Relaxed structures: Y6Zn3AlGa2

A uniaxial stress strained Y6Zn3AlGa2 along [001]. Positive strain is tensile. Indices refer to the conventional cell of the ordered crystal (Immm). On the cubic axes of the simpler crystal in which Ga and Al aren't told apart, [001] is of the type <110>. The atoms and the rest of the lattice relaxed, so that the only stress is the imposed one.

Y6Zn3AlGa2 (Immm), relaxed in r2SCAN+D3(BJ)-ATM:
{"group": "Immm", "cell": {"a": 5.017, "b": 7.126, "c": 15.086}, "sites": [["Al", "2d", 0, 0.5, 0], ["Ga", "4j", 0, 0.5, 0.3334], ["Y", "4h", 0, 0.2536, 0.5], ["Y", "8l", 0, 0.2485, 0.1681], ["Zn", "2a", 0, 0, 0], ["Zn", "4i", 0, 0, 0.3388]]}

Y6Zn3AlGa2 (Immm), relaxed in HSE06:
{"group": "Immm", "cell": {"a": 5.055, "b": 7.175, "c": 15.194}, "sites": [["Al", "2d", 0, 0.5, 0], ["Ga", "4j", 0, 0.5, 0.3334], ["Y", "4h", 0, 0.2527, 0.5], ["Y", "8l", 0, 0.2489, 0.1677], ["Zn", "2a", 0, 0, 0], ["Zn", "4i", 0, 0, 0.3378]]}

Y6Zn3AlGa2 (Immm), relaxed in HISS:
{"group": "Immm", "cell": {"a": 5.049, "b": 7.168, "c": 15.175}, "sites": [["Al", "2d", 0, 0.5, 0], ["Ga", "4j", 0, 0.5, 0.3335], ["Y", "4h", 0, 0.2529, 0.5], ["Y", "8l", 0, 0.2488, 0.1678], ["Zn", "2a", 0, 0, 0], ["Zn", "4i", 0, 0, 0.3382]]}

Y6Zn3AlGa2 (Immm), +1.2% uniaxial strain along [001], relaxed in r2SCAN:
{"group": "Immm", "cell": {"a": 5.045, "b": 7.115, "c": 15.335}, "sites": [["Al", "2d", 0, 0.5, 0], ["Ga", "4j", 0, 0.5, 0.3334], ["Y", "4h", 0, 0.2536, 0.5], ["Y", "8l", 0, 0.2486, 0.1681], ["Zn", "2a", 0, 0, 0], ["Zn", "4i", 0, 0, 0.3388]]}

Y6Zn3AlGa2 (Immm), +1.2% uniaxial strain along [001], relaxed in PBEsol:
{"group": "Immm", "cell": {"a": 4.989, "b": 7.03, "c": 15.165}, "sites": [["Al", "2d", 0, 0.5, 0], ["Ga", "4j", 0, 0.5, 0.3334], ["Y", "4h", 0, 0.2536, 0.5], ["Y", "8l", 0, 0.2486, 0.1681], ["Zn", "2a", 0, 0, 0], ["Zn", "4i", 0, 0, 0.3385]]}

Y6Zn3AlGa2 (Immm), +1.2% uniaxial strain along [001], relaxed in r2SCAN+D3(BJ)-ATM:
{"group": "Immm", "cell": {"a": 5.021, "b": 7.084, "c": 15.267}, "sites": [["Al", "2d", 0, 0.5, 0], ["Ga", "4j", 0, 0.5, 0.3334], ["Y", "4h", 0, 0.2535, 0.5], ["Y", "8l", 0, 0.2486, 0.1681], ["Zn", "2a", 0, 0, 0], ["Zn", "4i", 0, 0, 0.3389]]}

Y6Zn3AlGa2 (Immm), +1.2% uniaxial strain along [001], relaxed in HSE06:
{"group": "Immm", "cell": {"a": 5.061, "b": 7.134, "c": 15.376}, "sites": [["Al", "2d", 0, 0.5, 0], ["Ga", "4j", 0, 0.5, 0.3334], ["Y", "4h", 0, 0.2526, 0.5], ["Y", "8l", 0, 0.2489, 0.1677], ["Zn", "2a", 0, 0, 0], ["Zn", "4i", 0, 0, 0.3378]]}

Y6Zn3AlGa2 (Immm), +1.2% uniaxial strain along [001], relaxed in HISS:
{"group": "Immm", "cell": {"a": 5.056, "b": 7.127, "c": 15.357}, "sites": [["Al", "2d", 0, 0.5, 0], ["Ga", "4j", 0, 0.5, 0.3335], ["Y", "4h", 0, 0.2528, 0.5], ["Y", "8l", 0, 0.2488, 0.1678], ["Zn", "2a", 0, 0, 0], ["Zn", "4i", 0, 0, 0.3382]]}

Y6Zn3AlGa2 (Immm), +2.4% uniaxial strain along [001], relaxed in r2SCAN:
{"group": "Immm", "cell": {"a": 5.048, "b": 7.076, "c": 15.517}, "sites": [["Al", "2d", 0, 0.5, 0], ["Ga", "4j", 0, 0.5, 0.3335], ["Y", "4h", 0, 0.2535, 0.5], ["Y", "8l", 0, 0.2487, 0.1681], ["Zn", "2a", 0, 0, 0], ["Zn", "4i", 0, 0, 0.3389]]}

Y6Zn3AlGa2 (Immm), +2.4% uniaxial strain along [001], relaxed in PBEsol:
{"group": "Immm", "cell": {"a": 4.993, "b": 6.99, "c": 15.345}, "sites": [["Al", "2d", 0, 0.5, 0], ["Ga", "4j", 0, 0.5, 0.3335], ["Y", "4h", 0, 0.2536, 0.5], ["Y", "8l", 0, 0.2487, 0.1681], ["Zn", "2a", 0, 0, 0], ["Zn", "4i", 0, 0, 0.3386]]}

Y6Zn3AlGa2 (Immm), +2.4% uniaxial strain along [001], relaxed in r2SCAN+D3(BJ)-ATM:
{"group": "Immm", "cell": {"a": 5.024, "b": 7.046, "c": 15.448}, "sites": [["Al", "2d", 0, 0.5, 0], ["Ga", "4j", 0, 0.5, 0.3335], ["Y", "4h", 0, 0.2535, 0.5], ["Y", "8l", 0, 0.2488, 0.1681], ["Zn", "2a", 0, 0, 0], ["Zn", "4i", 0, 0, 0.339]]}

Y6Zn3AlGa2 (Immm), +2.4% uniaxial strain along [001], relaxed in HSE06:
{"group": "Immm", "cell": {"a": 5.066, "b": 7.097, "c": 15.559}, "sites": [["Al", "2d", 0, 0.5, 0], ["Ga", "4j", 0, 0.5, 0.3335], ["Y", "4h", 0, 0.2526, 0.5], ["Y", "8l", 0, 0.249, 0.1677], ["Zn", "2a", 0, 0, 0], ["Zn", "4i", 0, 0, 0.3379]]}

Y6Zn3AlGa2 (Immm), +2.4% uniaxial strain along [001], relaxed in HISS:
{"group": "Immm", "cell": {"a": 5.063, "b": 7.089, "c": 15.539}, "sites": [["Al", "2d", 0, 0.5, 0], ["Ga", "4j", 0, 0.5, 0.3336], ["Y", "4h", 0, 0.2528, 0.5], ["Y", "8l", 0, 0.2489, 0.1678], ["Zn", "2a", 0, 0, 0], ["Zn", "4i", 0, 0, 0.3382]]}

Y6Zn3AlGa2 (Immm), +3.6% uniaxial strain along [001], relaxed in r2SCAN:
{"group": "Immm", "cell": {"a": 5.051, "b": 7.042, "c": 15.699}, "sites": [["Al", "2d", 0, 0.5, 0], ["Ga", "4j", 0, 0.5, 0.3335], ["Y", "4h", 0, 0.2535, 0.5], ["Y", "8l", 0, 0.2489, 0.1681], ["Zn", "2a", 0, 0, 0], ["Zn", "4i", 0, 0, 0.339]]}

Y6Zn3AlGa2 (Immm), +3.6% uniaxial strain along [001], relaxed in PBEsol:
{"group": "Immm", "cell": {"a": 4.995, "b": 6.954, "c": 15.525}, "sites": [["Al", "2d", 0, 0.5, 0], ["Ga", "4j", 0, 0.5, 0.3336], ["Y", "4h", 0, 0.2536, 0.5], ["Y", "8l", 0, 0.2489, 0.1682], ["Zn", "2a", 0, 0, 0], ["Zn", "4i", 0, 0, 0.3388]]}

Y6Zn3AlGa2 (Immm), +3.6% uniaxial strain along [001], relaxed in r2SCAN+D3(BJ)-ATM:
{"group": "Immm", "cell": {"a": 5.027, "b": 7.012, "c": 15.629}, "sites": [["Al", "2d", 0, 0.5, 0], ["Ga", "4j", 0, 0.5, 0.3336], ["Y", "4h", 0, 0.2536, 0.5], ["Y", "8l", 0, 0.2489, 0.1681], ["Zn", "2a", 0, 0, 0], ["Zn", "4i", 0, 0, 0.3392]]}

Y6Zn3AlGa2 (Immm), +3.6% uniaxial strain along [001], relaxed in HSE06:
{"group": "Immm", "cell": {"a": 5.07, "b": 7.064, "c": 15.741}, "sites": [["Al", "2d", 0, 0.5, 0], ["Ga", "4j", 0, 0.5, 0.3335], ["Y", "4h", 0, 0.2525, 0.5], ["Y", "8l", 0, 0.249, 0.1678], ["Zn", "2a", 0, 0, 0], ["Zn", "4i", 0, 0, 0.3379]]}

Y6Zn3AlGa2 (Immm), +3.6% uniaxial strain along [001], relaxed in HISS:
{"group": "Immm", "cell": {"a": 5.069, "b": 7.054, "c": 15.721}, "sites": [["Al", "2d", 0, 0.5, 0], ["Ga", "4j", 0, 0.5, 0.3336], ["Y", "4h", 0, 0.2527, 0.5], ["Y", "8l", 0, 0.2489, 0.1679], ["Zn", "2a", 0, 0, 0], ["Zn", "4i", 0, 0, 0.3383]]}

Y6Zn3AlGa2 (Immm), +3.6% uniaxial strain along [001], other dimensions held, relaxed in r2SCAN:
{"group": "Immm", "cell": {"a": 5.04, "b": 7.158, "c": 15.699}, "sites": [["Al", "2d", 0, 0.5, 0], ["Ga", "4j", 0, 0.5, 0.3335], ["Y", "4h", 0, 0.2537, 0.5], ["Y", "8l", 0, 0.2488, 0.1681], ["Zn", "2a", 0, 0, 0], ["Zn", "4i", 0, 0, 0.3395]]}

Y6Zn3AlGa2 (Immm), +3.6% uniaxial strain along [001], other dimensions held, relaxed in PBEsol:
{"group": "Immm", "cell": {"a": 4.986, "b": 7.073, "c": 15.525}, "sites": [["Al", "2d", 0, 0.5, 0], ["Ga", "4j", 0, 0.5, 0.3335], ["Y", "4h", 0, 0.2538, 0.5], ["Y", "8l", 0, 0.2488, 0.1681], ["Zn", "2a", 0, 0, 0], ["Zn", "4i", 0, 0, 0.3392]]}

Y6Zn3AlGa2 (Immm), +3.6% uniaxial strain along [001], other dimensions held, relaxed in r2SCAN+D3(BJ)-ATM:
{"group": "Immm", "cell": {"a": 5.017, "b": 7.126, "c": 15.629}, "sites": [["Al", "2d", 0, 0.5, 0], ["Ga", "4j", 0, 0.5, 0.3336], ["Y", "4h", 0, 0.2537, 0.5], ["Y", "8l", 0, 0.2489, 0.1681], ["Zn", "2a", 0, 0, 0], ["Zn", "4i", 0, 0, 0.3397]]}

Y6Zn3AlGa2 (Immm), +3.6% uniaxial strain along [001], other dimensions held, relaxed in HSE06:
{"group": "Immm", "cell": {"a": 5.055, "b": 7.175, "c": 15.741}, "sites": [["Al", "2d", 0, 0.5, 0], ["Ga", "4j", 0, 0.5, 0.3335], ["Y", "4h", 0, 0.2526, 0.5], ["Y", "8l", 0, 0.249, 0.1677], ["Zn", "2a", 0, 0, 0], ["Zn", "4i", 0, 0, 0.3384]]}

Y6Zn3AlGa2 (Immm), +3.6% uniaxial strain along [001], other dimensions held, relaxed in HISS:
{"group": "Immm", "cell": {"a": 5.049, "b": 7.168, "c": 15.721}, "sites": [["Al", "2d", 0, 0.5, 0], ["Ga", "4j", 0, 0.5, 0.3337], ["Y", "4h", 0, 0.2528, 0.5], ["Y", "8l", 0, 0.2489, 0.1678], ["Zn", "2a", 0, 0, 0], ["Zn", "4i", 0, 0, 0.3389]]}
